Relaxed structures: ZrSnS3Te

Biaxial strain was applied to ZrSnS3Te in the (0001) plane. Positive strain is tensile. The atoms and the rest of the lattice relaxed, so that the only stress is the imposed one.

ZrSnS3Te (P3m1), -0.5% biaxial strain in the (0001) plane, relaxed in PBE+D3(BJ) (VASP):
{"group": "P3m1", "cell": {"a": 3.701, "c": 24.231}, "sites": [["S", "1a", 0, 0, 0.3806], ["S", "1a", 0, 0, 0.8805], ["S", "1b", "1/3", "2/3", 0.0021], ["S", "1b", "1/3", "2/3", 0.499], ["S", "1c", "2/3", "1/3", 0.1189], ["S", "1c", "2/3", "1/3", 0.6177], ["Sn", "1a", 0, 0, 0.6782], ["Sn", "1c", "2/3", "1/3", 0.9418], ["Te", "1b", "1/3", "2/3", 0.256], ["Te", "1b", "1/3", "2/3", 0.7606], ["Zr", "1a", 0, 0, 0.1745], ["Zr", "1c", "2/3", "1/3", 0.4401]]}

ZrSnS3Te (P3m1), -1% biaxial strain in the (0001) plane, relaxed in PBE+D3(BJ) (VASP):
{"group": "P3m1", "cell": {"a": 3.683, "c": 24.322}, "sites": [["S", "1a", 0, 0, 0.3802], ["S", "1a", 0, 0, 0.8808], ["S", "1b", "1/3", "2/3", 0.0025], ["S", "1b", "1/3", "2/3", 0.499], ["S", "1c", "2/3", "1/3", 0.1186], ["S", "1c", "2/3", "1/3", 0.6174], ["Sn", "1a", 0, 0, 0.6778], ["Sn", "1c", "2/3", "1/3", 0.9421], ["Te", "1b", "1/3", "2/3", 0.2563], ["Te", "1b", "1/3", "2/3", 0.7608], ["Zr", "1a", 0, 0, 0.1746], ["Zr", "1c", "2/3", "1/3", 0.4398]]}

ZrSnS3Te (P3m1), -1.5% biaxial strain in the (0001) plane, relaxed in PBE+D3(BJ) (VASP):
{"group": "P3m1", "cell": {"a": 3.664, "c": 24.417}, "sites": [["S", "1a", 0, 0, 0.3799], ["S", "1a", 0, 0, 0.8811], ["S", "1b", "1/3", "2/3", 0.0029], ["S", "1b", "1/3", "2/3", 0.499], ["S", "1c", "2/3", "1/3", 0.1185], ["S", "1c", "2/3", "1/3", 0.617], ["Sn", "1a", 0, 0, 0.6773], ["Sn", "1c", "2/3", "1/3", 0.9424], ["Te", "1b", "1/3", "2/3", 0.2566], ["Te", "1b", "1/3", "2/3", 0.761], ["Zr", "1a", 0, 0, 0.1748], ["Zr", "1c", "2/3", "1/3", 0.4396]]}

ZrSnS3Te (P3m1), -1.5% biaxial strain in the (0001) plane, other dimensions held, relaxed in PBE+D3(BJ) (VASP):
{"group": "P3m1", "cell": {"a": 3.664, "c": 24.127}, "sites": [["S", "1a", 0, 0, 0.3795], ["S", "1a", 0, 0, 0.8803], ["S", "1b", "1/3", "2/3", 0.0033], ["S", "1b", "1/3", "2/3", 0.4998], ["S", "1c", "2/3", "1/3", 0.1176], ["S", "1c", "2/3", "1/3", 0.6165], ["Sn", "1a", 0, 0, 0.6775], ["Sn", "1c", "2/3", "1/3", 0.9423], ["Te", "1b", "1/3", "2/3", 0.2571], ["Te", "1b", "1/3", "2/3", 0.7616], ["Zr", "1a", 0, 0, 0.1745], ["Zr", "1c", "2/3", "1/3", 0.4399]]}
